Relaxed structures: Hf2TiC3

Films of Hf2TiC3 with (001) faces were cut to different thicknesses. Each has the bulk's composition, and bare surfaces. Indices refer to the conventional cell of the ordered crystal (Immm). On the cubic axes of the simpler crystal in which Ti and Hf aren't told apart, (001) is of the type {110}. The in-plane lattice was held at the bulk's, and all atoms relaxed.

The (001) surface of Hf2TiC3 (Immm), 4.8 Å film, relaxed in PBEsol (Quantum ESPRESSO):
6
Lattice="4.524 0 0 0 3.1931 0 0 0 16.1796" pbc="T T F"
Hf 0 0 6.579
C 2.262 0 6.608
C 0 1.597 8.09
Ti 2.262 1.597 8.09
Hf 0 0 9.601
C 2.262 0 9.571

The (001) surface of Hf2TiC3 (Immm), 9.6 Å film, relaxed in PBEsol (Quantum ESPRESSO):
12
Lattice="4.524 0 0 0 3.1931 0 0 0 20.9607" pbc="T T F"
Hf 0 0 6.611
C 2.262 0 6.663
C 0 1.597 8.017
Ti 2.262 1.597 8.042
Hf 0 0 9.721
C 2.262 0 9.665
Hf 2.262 1.597 11.24
C 0 1.597 11.295
Ti 0 0 12.918
C 2.262 0 12.944
C 0 1.597 14.298
Hf 2.262 1.597 14.35

The (001) surface of Hf2TiC3 (Immm), 14.3 Å film, relaxed in PBEsol (Quantum ESPRESSO):
18
Lattice="4.524 0 0 0 3.1931 0 0 0 25.7417" pbc="T T F"
Hf 0 0 6.604
C 2.262 0 6.628
C 0 1.597 8.021
Ti 2.262 1.597 8.061
C 2.262 0 9.63
Hf 0 0 9.716
C 0 1.597 11.322
Hf 2.262 1.597 11.285
Ti 0 0 12.871
C 2.262 0 12.871
C 0 1.597 14.419
Hf 2.262 1.597 14.457
Hf 0 0 16.026
C 2.262 0 16.112
C 0 1.597 17.721
Ti 2.262 1.597 17.681
Hf 0 0 19.137
C 2.262 0 19.113

The (001) surface of Hf2TiC3 (Immm), 19.1 Å film, relaxed in PBEsol (Quantum ESPRESSO):
24
Lattice="4.524 0 0 0 3.1931 0 0 0 30.5227" pbc="T T F"
Hf 0 0 6.607
C 2.262 0 6.642
C 0 1.597 8.022
Ti 2.262 1.597 8.058
C 2.262 0 9.639
Hf 0 0 9.72
C 0 1.597 11.318
Hf 2.262 1.597 11.285
Ti 0 0 12.885
C 2.262 0 12.875
C 0 1.597 14.4
Hf 2.262 1.597 14.46
Hf 0 0 16.062
C 2.262 0 16.122
C 0 1.597 17.648
Ti 2.262 1.597 17.638
Hf 0 0 19.237
C 2.262 0 19.205
Hf 2.262 1.597 20.803
C 0 1.597 20.884
Ti 0 0 22.465
C 2.262 0 22.501
C 0 1.597 23.881
Hf 2.262 1.597 23.916
